Crystal record: MnIO4 (Pnma)

The starting structure is that of CdO4I (Pnma), with Cd replaced by Mn.

VASP relaxed the atoms and the lattice in PBE+U, with PBE PAW potentials (O, Mn_pv, I), a 520 eV cutoff, Gaussian smearing of 0.05 eV, U = 3.9 eV on Mn d and 2×4×5 k-points along the computed cell's own vectors. r2SCAN was run once at that geometry, with no U, from the same starting spins. The spins are collinear and spin–orbit coupling is left out, so no moment has an orbital part. An atom's moment is the part within a sphere round it, so the atoms' moments needn't add up to the cell's. In a test, such moments on V to Ni lay typically 0.2 to 0.4 μB from measured ordered moments. In a test, a search of spin orders like the one below ended with antiparallel spins for three in four known antiferromagnets, and with parallel ones for seven in eight ferromagnets.

Computing times, on virtual CPUs of a shared server
Method | k-points | Work | Runs | Total CPU time
PBE+U (VASP) | 2×4×5 | 1 cell of 24 atoms, relaxed | 9 | 4 h
r2SCAN (VASP) | 2×4×5 | 1 cell of 24 atoms, fixed geometry | 1 | 66 min
A total includes any relaxation, mostly from another method's geometry, and further runs for band edges, spin states, other properties or references, whose cells and meshes can differ.

The PBE+U formation energy is against the pure elements, each relaxed by the same method but with no U on Mn. It includes the fitted corrections of Wang et al. (2021) that the Materials Project uses: −0.687 eV for each O and −1.668 eV for each Mn. In a test on known compounds, such values lay typically 0.05 eV per atom from measured enthalpies, and over 0.18 in one case of ten. It doesn't show whether the crystal is stable against other compounds.

The crystal is orthorhombic (Pnma). Its 24-atom cell in fractional coordinates:
a, b, c = 11.072, 6.147, 4.896 Å; α, β, γ = 90°, 90°, 90°
O 0.156 0.9747 0.7743
O 0.656 0.5253 0.7257
O 0.844 0.4747 0.2257
O 0.344 0.0253 0.2743
O 0.844 0.0253 0.2257
O 0.344 0.4747 0.2743
O 0.156 0.5253 0.7743
O 0.656 0.9747 0.7257
O 0.0718 0.75 0.2486
O 0.5718 0.75 0.2514
O 0.9282 0.25 0.7514
O 0.4282 0.25 0.7486
O 0.4213 0.75 0.8506
O 0.9213 0.75 0.6494
O 0.5787 0.25 0.1494
O 0.0787 0.25 0.3506
Mn 0.5 0 0
Mn 0 0.5 0.5
Mn 0.5 0.5 0
Mn 0 0 0.5
I 0.2054 0.75 0.9989
I 0.7054 0.75 0.5011
I 0.7946 0.25 0.0011
I 0.2946 0.25 0.4989

Spin moments in μB, in the same order of atoms:
PBE+U: 0.01 0.01 0.01 0.01 0.01 0.01 0.01 0.01 0.00 0.00 0.00 0.00 −0.08 −0.08 −0.08 −0.08 3.92 3.92 3.92 3.92 0.04 0.04 0.04 0.04
r2SCAN: 0.02 0.02 0.02 0.02 0.02 0.02 0.02 0.02 0.03 0.03 0.03 0.03 −0.02 −0.02 −0.02 −0.02 3.77 3.77 3.77 3.77 0.05 0.05 0.05 0.05

Property | Method and value
Net spin moment of the 24-atom cell | PBE+U gives 16.00 μB, r2SCAN gives 16.00 μB
Formation energy | PBE+U gives −1.268 eV/atom
Volume | PBE+U gives 13.88 Å³ per atom

In PBE+U the state given has parallel spins, and a gap at the computed k-points. Its spins started with sizes of 5 μB on Mn. The crystal was first relaxed from a start with parallel spins, and two other patterns of signs were then tried at that geometry. The first state is the one given. The nearest other had antiparallel spins that cancel, and lay 2 meV per atom of Mn above it. So small a difference leaves the true order open. The relaxation kept the symmetry of the atoms and their starting spins. Any distortions of under 0.02 Å were then averaged out.